Relaxed structures: HfTaO4

Films of HfTaO4 with (101) faces were cut to different thicknesses. Each has the bulk's composition, and bare surfaces. Indices refer to the conventional cell of the ordered crystal (P4/mmm). On the cubic axes of the simpler crystal in which Ta and Hf aren't told apart, (101) is of the type {111}. The in-plane lattice was held at the bulk's, and all atoms relaxed.

HfTaO4 (P4/mmm), relaxed in PBEsol (GPAW):
{"group": "P4/mmm", "cell": {"a": 3.557, "c": 4.944}, "sites": [["Hf", "1a", 0, 0, 0], ["O", "4i", 0, 0.5, 0.2567], ["Ta", "1d", 0.5, 0.5, 0.5]]}

The (101) surface of HfTaO4 (P4/mmm), 5.8 Å film, relaxed in PBEsol (GPAW):
12
Lattice="6.09 0 0 0 3.5577 0 0 0 17.3494" pbc="T T F"
O 6.087 0 6.528
O 2.949 1.779 6.474
Hf 3.986 0 7.232
Ta 0.962 1.779 7.332
O 1.946 0 8.016
O 5.022 1.779 7.973
O 4.008 0 9.333
O 0.932 1.779 9.376
Ta 4.992 1.779 10.018
Hf 1.968 0 10.117
O 5.957 0 10.821
O 3.006 1.779 10.875

The (101) surface of HfTaO4 (P4/mmm), 8.6 Å film, relaxed in PBEsol (GPAW):
18
Lattice="6.09 0 0 0 3.5577 0 0 0 20.2292" pbc="T T F"
O 2.915 1.779 6.42
O 0.049 0 6.537
Hf 4.029 0 7.291
Ta 1.041 1.779 7.264
O 5.02 1.779 7.938
O 1.984 0 7.971
O 0.907 1.779 9.329
O 4.02 0 9.406
Hf 1.939 0 10.115
Ta 4.984 1.779 10.115
O 5.948 0 10.823
O 2.971 1.779 10.9
O 1.895 0 12.258
O 4.949 1.779 12.291
Hf 5.94 0 12.938
Ta 2.837 1.779 12.965
O 3.83 0 13.692
O 0.963 1.779 13.81

The (101) surface of HfTaO4 (P4/mmm), 11.5 Å film, relaxed in PBEsol (GPAW):
24
Lattice="6.09 0 0 0 3.5577 0 0 0 23.1089" pbc="T T F"
O 2.868 1.779 6.409
O 0.091 0 6.559
Ta 1.031 1.779 7.235
Hf 4.005 0 7.324
O 4.982 1.779 7.922
O 2.015 0 8.001
O 0.928 1.779 9.275
O 4.048 0 9.401
Ta 5.073 1.779 10.147
Hf 1.949 0 10.16
O 5.963 0 10.773
O 3.012 1.779 10.822
O 1.93 0 12.336
O 4.881 1.779 12.287
Hf 5.944 0 12.949
Ta 2.821 1.779 12.962
O 3.846 0 13.708
O 0.876 1.779 13.834
O 5.878 0 15.108
O 2.912 1.779 15.187
Hf 3.888 0 15.785
Ta 0.772 1.779 15.874
O 1.712 0 16.55
O 5.025 1.779 16.7
